Relaxed structures: Ga4As3P

Biaxial strain was applied to Ga4As3P in the (001) plane. Positive strain is tensile. Indices refer to the conventional cell of the ordered crystal (Cm). On the hexagonal axes of the simpler crystal in which P and As aren't told apart, (001) is of the type {10-11}. The atoms and the rest of the lattice relaxed, so that the only stress is the imposed one.

Ga4As3P (Cm), relaxed in r2SCAN+D3(BJ) (GPAW):
{"group": "Cm", "cell": {"a": 14.706, "b": 3.951, "c": 6.835, "beta": 117.69}, "sites": [["As", "2a", 0.187, 0.5, 0.3546], ["As", "2a", 0.4353, 0.5, 0.2689], ["As", "2a", 0.4382, 0, 0.7709], ["Ga", "2a", 0.0037, 0, 0.6694], ["Ga", "2a", 0.247, 0.5, 0.075], ["Ga", "2a", 0.2498, 0, 0.5887], ["Ga", "2a", 0.4998, 0, 0.1672], ["P", "2a", 0.1872, 0, 0.8534]]}

Ga4As3P (Cm), relaxed in LDA (CP2K):
{"group": "Cm", "cell": {"a": 14.608, "b": 3.925, "c": 6.789, "beta": 117.68}, "sites": [["As", "2a", 0.187, 0.5, 0.3547], ["As", "2a", 0.4353, 0.5, 0.2689], ["As", "2a", 0.4383, 0, 0.771], ["Ga", "2a", 0.0042, 0, 0.6699], ["Ga", "2a", 0.2466, 0.5, 0.0739], ["Ga", "2a", 0.2496, 0, 0.5892], ["Ga", "2a", 0.4997, 0, 0.1672], ["P", "2a", 0.1873, 0, 0.8533]]}

Ga4As3P (Cm), -1% biaxial strain in the (001) plane, relaxed in PBEsol (VASP):
{"group": "Cm", "cell": {"a": 14.556, "b": 3.913, "c": 6.852, "beta": 117.17}, "sites": [["As", "2a", 0.1872, 0.5, 0.354], ["As", "2a", 0.4351, 0.5, 0.2708], ["As", "2a", 0.4385, 0, 0.7732], ["Ga", "2a", 0.0042, 0, 0.6692], ["Ga", "2a", 0.2464, 0.5, 0.0727], ["Ga", "2a", 0.2497, 0, 0.5887], ["Ga", "2a", 0.4997, 0, 0.1668], ["P", "2a", 0.1873, 0, 0.8525]]}

Ga4As3P (Cm), -1% biaxial strain in the (001) plane, relaxed in r2SCAN+D3(BJ) (GPAW):
{"group": "Cm", "cell": {"a": 14.56, "b": 3.913, "c": 6.851, "beta": 117.17}, "sites": [["As", "2a", 0.0617, 0.5, 0.2268], ["As", "2a", 0.0647, 0, 0.729], ["As", "2a", 0.3129, 0, 0.6462], ["Ga", "2a", 0.0002, 0.5, 0.8331], ["Ga", "2a", 0.2502, 0.5, 0.4122], ["Ga", "2a", 0.2531, 0, 0.926], ["Ga", "2a", 0.4963, 0.5, 0.3311], ["P", "2a", 0.3128, 0.5, 0.1476]]}

Ga4As3P (Cm), -1% biaxial strain in the (001) plane, relaxed in LDA (CP2K):
{"group": "Cm", "cell": {"a": 14.463, "b": 3.886, "c": 6.805, "beta": 117.16}, "sites": [["As", "2a", 0.1871, 0.5, 0.3537], ["As", "2a", 0.4352, 0.5, 0.2711], ["As", "2a", 0.4384, 0, 0.7734], ["Ga", "2a", 0.0041, 0, 0.6695], ["Ga", "2a", 0.2465, 0.5, 0.0728], ["Ga", "2a", 0.2497, 0, 0.5883], ["Ga", "2a", 0.4997, 0, 0.167], ["P", "2a", 0.1873, 0, 0.8522]]}

Ga4As3P (Cm), -2% biaxial strain in the (001) plane, relaxed in PBEsol (VASP):
{"group": "Cm", "cell": {"a": 14.409, "b": 3.874, "c": 6.869, "beta": 116.65}, "sites": [["As", "2a", 0.1873, 0.5, 0.353], ["As", "2a", 0.4349, 0.5, 0.2731], ["As", "2a", 0.4385, 0, 0.7757], ["Ga", "2a", 0.0041, 0, 0.6688], ["Ga", "2a", 0.2463, 0.5, 0.0715], ["Ga", "2a", 0.2497, 0, 0.5877], ["Ga", "2a", 0.4998, 0, 0.1667], ["P", "2a", 0.1873, 0, 0.8514]]}

Ga4As3P (Cm), -2% biaxial strain in the (001) plane, relaxed in r2SCAN+D3(BJ) (GPAW):
{"group": "Cm", "cell": {"a": 14.413, "b": 3.873, "c": 6.869, "beta": 116.64}, "sites": [["As", "2a", 0.1872, 0.5, 0.3529], ["As", "2a", 0.4351, 0.5, 0.2732], ["As", "2a", 0.4383, 0, 0.7755], ["Ga", "2a", 0.0036, 0, 0.6684], ["Ga", "2a", 0.2468, 0.5, 0.073], ["Ga", "2a", 0.2498, 0, 0.587], ["Ga", "2a", 0.4998, 0, 0.1666], ["P", "2a", 0.1873, 0, 0.8515]]}

Ga4As3P (Cm), -2% biaxial strain in the (001) plane, relaxed in LDA (CP2K):
{"group": "Cm", "cell": {"a": 14.316, "b": 3.846, "c": 6.822, "beta": 116.64}, "sites": [["As", "2a", 0.0616, 0.5, 0.2243], ["As", "2a", 0.065, 0, 0.7268], ["As", "2a", 0.3127, 0, 0.6471], ["Ga", "2a", 0.0002, 0.5, 0.8333], ["Ga", "2a", 0.2503, 0.5, 0.4125], ["Ga", "2a", 0.2535, 0, 0.9282], ["Ga", "2a", 0.4959, 0.5, 0.3311], ["P", "2a", 0.3127, 0.5, 0.1487]]}

Ga4As3P (Cm), -3% biaxial strain in the (001) plane, relaxed in PBEsol (VASP):
{"group": "Cm", "cell": {"a": 14.262, "b": 3.834, "c": 6.887, "beta": 116.12}, "sites": [["As", "2a", 0.1875, 0.5, 0.3522], ["As", "2a", 0.4348, 0.5, 0.2752], ["As", "2a", 0.4385, 0, 0.778], ["Ga", "2a", 0.0041, 0, 0.6682], ["Ga", "2a", 0.2462, 0.5, 0.0705], ["Ga", "2a", 0.2497, 0, 0.5869], ["Ga", "2a", 0.4998, 0, 0.1663], ["P", "2a", 0.1874, 0, 0.8506]]}

Ga4As3P (Cm), -3% biaxial strain in the (001) plane, relaxed in r2SCAN+D3(BJ) (GPAW):
{"group": "Cm", "cell": {"a": 14.266, "b": 3.834, "c": 6.887, "beta": 116.11}, "sites": [["As", "2a", 0.0618, 0.5, 0.2223], ["As", "2a", 0.065, 0, 0.7248], ["As", "2a", 0.3126, 0, 0.6478], ["Ga", "2a", 0.0002, 0.5, 0.834], ["Ga", "2a", 0.2502, 0.5, 0.4138], ["Ga", "2a", 0.2532, 0, 0.9278], ["Ga", "2a", 0.4964, 0.5, 0.3322], ["P", "2a", 0.3126, 0.5, 0.1492]]}

Ga4As3P (Cm), -3% biaxial strain in the (001) plane, relaxed in LDA (CP2K):
{"group": "Cm", "cell": {"a": 14.17, "b": 3.807, "c": 6.839, "beta": 116.11}, "sites": [["As", "2a", 0.0616, 0.5, 0.2221], ["As", "2a", 0.0651, 0, 0.7248], ["As", "2a", 0.3125, 0, 0.6478], ["Ga", "2a", 0.0002, 0.5, 0.8338], ["Ga", "2a", 0.2503, 0.5, 0.4132], ["Ga", "2a", 0.2536, 0, 0.9291], ["Ga", "2a", 0.496, 0.5, 0.3318], ["P", "2a", 0.3127, 0.5, 0.1494]]}

Ga4As3P (Cm), -3% biaxial strain in the (001) plane, other dimensions held, relaxed in PBEsol (VASP):
{"group": "Cm", "cell": {"a": 14.262, "b": 3.834, "c": 6.791, "beta": 116.98}, "sites": [["As", "2a", 0.1875, 0.5, 0.3527], ["As", "2a", 0.4348, 0.5, 0.2731], ["As", "2a", 0.4387, 0, 0.7759], ["Ga", "2a", 0.0041, 0, 0.669], ["Ga", "2a", 0.246, 0.5, 0.0711], ["Ga", "2a", 0.2498, 0, 0.5878], ["Ga", "2a", 0.4997, 0, 0.1672], ["P", "2a", 0.1875, 0, 0.8511]]}

Ga4As3P (Cm), -3% biaxial strain in the (001) plane, other dimensions held, relaxed in r2SCAN+D3(BJ) (GPAW):
{"group": "Cm", "cell": {"a": 14.266, "b": 3.834, "c": 6.79, "beta": 116.95}, "sites": [["As", "2a", 0.0616, 0.5, 0.2244], ["As", "2a", 0.065, 0, 0.7267], ["As", "2a", 0.3127, 0, 0.6475], ["Ga", "2a", 0.0003, 0.5, 0.833], ["Ga", "2a", 0.2502, 0.5, 0.4131], ["Ga", "2a", 0.2534, 0, 0.9273], ["Ga", "2a", 0.4963, 0.5, 0.3313], ["P", "2a", 0.3126, 0.5, 0.1488]]}

Ga4As3P (Cm), -3% biaxial strain in the (001) plane, other dimensions held, relaxed in LDA (CP2K):
{"group": "Cm", "cell": {"a": 14.17, "b": 3.807, "c": 6.746, "beta": 116.97}, "sites": [["As", "2a", 0.0615, 0.5, 0.2242], ["As", "2a", 0.0651, 0, 0.7267], ["As", "2a", 0.3126, 0, 0.6474], ["Ga", "2a", 0.0003, 0.5, 0.8329], ["Ga", "2a", 0.2503, 0.5, 0.4124], ["Ga", "2a", 0.2538, 0, 0.9286], ["Ga", "2a", 0.4959, 0.5, 0.3309], ["P", "2a", 0.3126, 0.5, 0.1489]]}
